Relaxed structures: Ru

Biaxial strain was applied to pure Ru in the (10-10) plane. Positive strain is tensile. The atoms and the rest of the lattice relaxed, so that the only stress is the imposed one.

Ru (P63/mmc), relaxed in rSCAN (GPAW):
{"group": "P6_3/mmc", "cell": {"a": 2.704, "c": 4.255}, "sites": [["Ru", "2c", "1/3", "2/3", 0.25]]}

Ru (P63/mmc), +0.75% biaxial strain in the (10-10) plane, relaxed in r2SCAN (VASP):
{"group": "Cmcm", "cell": {"a": 2.729, "b": 4.67, "c": 4.295}, "sites": [["Ru", "4c", 0, 0.3329, 0.75]]}

Ru (P63/mmc), +0.75% biaxial strain in the (10-10) plane, relaxed in PBE (VASP):
{"group": "Cmcm", "cell": {"a": 2.742, "b": 4.694, "c": 4.319}, "sites": [["Ru", "4c", 0, 0.3329, 0.75]]}

Ru (P63/mmc), +1.5% biaxial strain in the (10-10) plane, relaxed in r2SCAN (VASP):
{"group": "Cmcm", "cell": {"a": 2.749, "b": 4.65, "c": 4.327}, "sites": [["Ru", "4c", 0, 0.3325, 0.75]]}

Ru (P63/mmc), +2.25% biaxial strain in the (10-10) plane, relaxed in r2SCAN (VASP):
{"group": "Cmcm", "cell": {"a": 2.77, "b": 4.629, "c": 4.359}, "sites": [["Ru", "4c", 0, 0.3322, 0.75]]}

Ru (P63/mmc), +2.25% biaxial strain in the (10-10) plane, relaxed in PBE (VASP):
{"group": "Cmcm", "cell": {"a": 2.783, "b": 4.653, "c": 4.384}, "sites": [["Ru", "4c", 0, 0.3322, 0.75]]}

Ru (P63/mmc), +2.25% biaxial strain in the (10-10) plane, relaxed in PBEsol (Quantum ESPRESSO):
{"group": "Cmcm", "cell": {"a": 2.752, "b": 4.599, "c": 4.339}, "sites": [["Ru", "4c", 0, 0.332, 0.75]]}

Ru (P63/mmc), +2.25% biaxial strain in the (10-10) plane, relaxed in rSCAN (GPAW):
{"group": "Cmcm", "cell": {"a": 2.765, "b": 4.62, "c": 4.351}, "sites": [["Ru", "4c", 0, 0.3323, 0.75]]}

Ru (P63/mmc), +2.25% biaxial strain in the (10-10) plane, other dimensions held, relaxed in r2SCAN (VASP):
{"group": "Cmcm", "cell": {"a": 2.77, "b": 4.692, "c": 4.359}, "sites": [["Ru", "4c", 0, 0.3327, 0.75]]}

Ru (P63/mmc), +2.25% biaxial strain in the (10-10) plane, other dimensions held, relaxed in PBE (VASP):
{"group": "Cmcm", "cell": {"a": 2.783, "b": 4.715, "c": 4.384}, "sites": [["Ru", "4c", 0, 0.3327, 0.75]]}
